Relaxed structures: ZrAu2In

In ZrAu2In, one Au atom in 16 was replaced by Cu, Zn or Pt. All runs used one cell of 32 atoms, in which the atoms and the lattice relaxed.

ZrAu2In (Fm-3m), relaxed in HSE06:
{"group": "Fm-3m", "cell": {"a": 6.765}, "sites": [["Au", "8c", 0.25, 0.25, 0.25], ["In", "4b", 0, 0, 0.5], ["Zr", "4a", 0, 0, 0]]}

Cu substituting for Au in ZrAu2In (Fm-3m), 1 in 16, relaxed in r2SCAN:
{"group": "F-43m", "cell": {"a": 13.502}, "sites": [["Au", "4b", 0, 0, 0.5], ["Au", "4c", 0.25, 0.25, 0.25], ["Au", "4d", 0.25, 0.25, 0.75], ["Au", "24f", 0, 0, 0.2472], ["Au", "24g", 0.0012, 0.25, 0.75], ["Cu", "4a", 0, 0, 0], ["In", "16e", 0.1224, 0.1224, 0.8776], ["In", "16e", 0.1252, 0.1252, 0.3748], ["Zr", "16e", 0.1241, 0.1241, 0.1241], ["Zr", "16e", 0.1248, 0.1248, 0.6248]]}

Cu substituting for Au in ZrAu2In (Fm-3m), 1 in 16, relaxed in PBEsol:
{"group": "F-43m", "cell": {"a": 13.401}, "sites": [["Au", "4b", 0, 0, 0.5], ["Au", "4c", 0.25, 0.25, 0.25], ["Au", "4d", 0.25, 0.25, 0.75], ["Au", "24f", 0, 0, 0.2482], ["Au", "24g", 0.0008, 0.25, 0.75], ["Cu", "4a", 0, 0, 0], ["In", "16e", 0.1224, 0.1224, 0.8776], ["In", "16e", 0.1252, 0.1252, 0.3748], ["Zr", "16e", 0.1238, 0.1238, 0.1238], ["Zr", "16e", 0.1251, 0.1251, 0.6251]]}

Cu substituting for Au in ZrAu2In (Fm-3m), 1 in 16, relaxed in r2SCAN+D3(BJ)-ATM:
{"group": "F-43m", "cell": {"a": 13.46}, "sites": [["Au", "4b", 0, 0, 0.5], ["Au", "4c", 0.25, 0.25, 0.25], ["Au", "4d", 0.25, 0.25, 0.75], ["Au", "24f", 0, 0, 0.2476], ["Au", "24g", 0.001, 0.25, 0.75], ["Cu", "4a", 0, 0, 0], ["In", "16e", 0.1224, 0.1224, 0.8776], ["In", "16e", 0.1252, 0.1252, 0.3748], ["Zr", "16e", 0.1239, 0.1239, 0.1239], ["Zr", "16e", 0.125, 0.125, 0.625]]}

Cu substituting for Au in ZrAu2In (Fm-3m), 1 in 16, relaxed in HSE06:
{"group": "F-43m", "cell": {"a": 13.495}, "sites": [["Au", "4b", 0, 0, 0.5], ["Au", "4c", 0.25, 0.25, 0.25], ["Au", "4d", 0.25, 0.25, 0.75], ["Au", "24f", 0, 0, 0.2469], ["Au", "24g", 0.001, 0.25, 0.75], ["Cu", "4a", 0, 0, 0], ["In", "16e", 0.1228, 0.1228, 0.8772], ["In", "16e", 0.1251, 0.1251, 0.3749], ["Zr", "16e", 0.1245, 0.1245, 0.1245], ["Zr", "16e", 0.1248, 0.1248, 0.6248]]}

Zn substituting for Au in ZrAu2In (Fm-3m), 1 in 16, relaxed in r2SCAN:
{"group": "F-43m", "cell": {"a": 13.528}, "sites": [["Au", "4b", 0, 0, 0.5], ["Au", "4c", 0.25, 0.25, 0.25], ["Au", "4d", 0.25, 0.25, 0.75], ["Au", "24f", 0, 0, 0.2447], ["Au", "24g", 0.0016, 0.25, 0.75], ["In", "16e", 0.1246, 0.1246, 0.3754], ["In", "16e", 0.1253, 0.1253, 0.8747], ["Zn", "4a", 0, 0, 0], ["Zr", "16e", 0.1239, 0.1239, 0.6239], ["Zr", "16e", 0.1259, 0.1259, 0.1259]]}

Zn substituting for Au in ZrAu2In (Fm-3m), 1 in 16, relaxed in PBEsol:
{"group": "F-43m", "cell": {"a": 13.426}, "sites": [["Au", "4b", 0, 0, 0.5], ["Au", "4c", 0.25, 0.25, 0.25], ["Au", "4d", 0.25, 0.25, 0.75], ["Au", "24f", 0, 0, 0.2456], ["Au", "24g", 0.0013, 0.25, 0.75], ["In", "16e", 0.1247, 0.1247, 0.3753], ["In", "16e", 0.1251, 0.1251, 0.8749], ["Zn", "4a", 0, 0, 0], ["Zr", "16e", 0.124, 0.124, 0.624], ["Zr", "16e", 0.1257, 0.1257, 0.1257]]}

Zn substituting for Au in ZrAu2In (Fm-3m), 1 in 16, relaxed in r2SCAN+D3(BJ)-ATM:
{"group": "F-43m", "cell": {"a": 13.485}, "sites": [["Au", "4b", 0, 0, 0.5], ["Au", "4c", 0.25, 0.25, 0.25], ["Au", "4d", 0.25, 0.25, 0.75], ["Au", "24f", 0, 0, 0.2451], ["Au", "24g", 0.0016, 0.25, 0.75], ["In", "16e", 0.1247, 0.1247, 0.3753], ["In", "16e", 0.1251, 0.1251, 0.8749], ["Zn", "4a", 0, 0, 0], ["Zr", "16e", 0.1239, 0.1239, 0.6239], ["Zr", "16e", 0.1258, 0.1258, 0.1258]]}

Zn substituting for Au in ZrAu2In (Fm-3m), 1 in 16, relaxed in HSE06:
{"group": "F-43m", "cell": {"a": 13.52}, "sites": [["Au", "4b", 0, 0, 0.5], ["Au", "4c", 0.25, 0.25, 0.25], ["Au", "4d", 0.25, 0.25, 0.75], ["Au", "24f", 0, 0, 0.2452], ["Au", "24g", 0.0012, 0.25, 0.75], ["In", "16e", 0.1246, 0.1246, 0.3754], ["In", "16e", 0.1255, 0.1255, 0.8745], ["Zn", "4a", 0, 0, 0], ["Zr", "16e", 0.124, 0.124, 0.624], ["Zr", "16e", 0.1259, 0.1259, 0.1259]]}

Pt substituting for Au in ZrAu2In (Fm-3m), 1 in 16, relaxed in r2SCAN:
{"group": "F-43m", "cell": {"a": 13.519}, "sites": [["Au", "4b", 0, 0, 0.5], ["Au", "4c", 0.25, 0.25, 0.25], ["Au", "4d", 0.25, 0.25, 0.75], ["Au", "24f", 0, 0, 0.2534], ["Au", "24g", 0.0012, 0.25, 0.25], ["In", "16e", 0.1235, 0.1235, 0.8765], ["In", "16e", 0.1259, 0.1259, 0.3741], ["Pt", "4a", 0, 0, 0], ["Zr", "16e", 0.1217, 0.1217, 0.1217], ["Zr", "16e", 0.1259, 0.1259, 0.6259]]}

Pt substituting for Au in ZrAu2In (Fm-3m), 1 in 16, relaxed in PBEsol:
{"group": "F-43m", "cell": {"a": 13.418}, "sites": [["Au", "4b", 0, 0, 0.5], ["Au", "4c", 0.25, 0.25, 0.25], ["Au", "4d", 0.25, 0.25, 0.75], ["Au", "24f", 0, 0, 0.2528], ["Au", "24g", 0.0011, 0.25, 0.25], ["In", "16e", 0.1237, 0.1237, 0.8763], ["In", "16e", 0.1258, 0.1258, 0.3742], ["Pt", "4a", 0, 0, 0], ["Zr", "16e", 0.122, 0.122, 0.122], ["Zr", "16e", 0.1258, 0.1258, 0.6258]]}

Pt substituting for Au in ZrAu2In (Fm-3m), 1 in 16, relaxed in r2SCAN+D3(BJ)-ATM:
{"group": "F-43m", "cell": {"a": 13.477}, "sites": [["Au", "4b", 0, 0, 0.5], ["Au", "4c", 0.25, 0.25, 0.25], ["Au", "4d", 0.25, 0.25, 0.75], ["Au", "24f", 0, 0, 0.2533], ["Au", "24g", 0.0012, 0.25, 0.25], ["In", "16e", 0.1236, 0.1236, 0.8764], ["In", "16e", 0.1259, 0.1259, 0.3741], ["Pt", "4a", 0, 0, 0], ["Zr", "16e", 0.1218, 0.1218, 0.1218], ["Zr", "16e", 0.1259, 0.1259, 0.6259]]}

Pt substituting for Au in ZrAu2In (Fm-3m), 1 in 16, relaxed in HSE06:
{"group": "F-43m", "cell": {"a": 13.506}, "sites": [["Au", "4b", 0, 0, 0.5], ["Au", "4c", 0.25, 0.25, 0.25], ["Au", "4d", 0.25, 0.25, 0.75], ["Au", "24f", 0, 0, 0.253], ["Au", "24g", 0.001, 0.25, 0.25], ["In", "16e", 0.1235, 0.1235, 0.8765], ["In", "16e", 0.1258, 0.1258, 0.3742], ["Pt", "4a", 0, 0, 0], ["Zr", "16e", 0.1219, 0.1219, 0.1219], ["Zr", "16e", 0.1258, 0.1258, 0.6258]]}
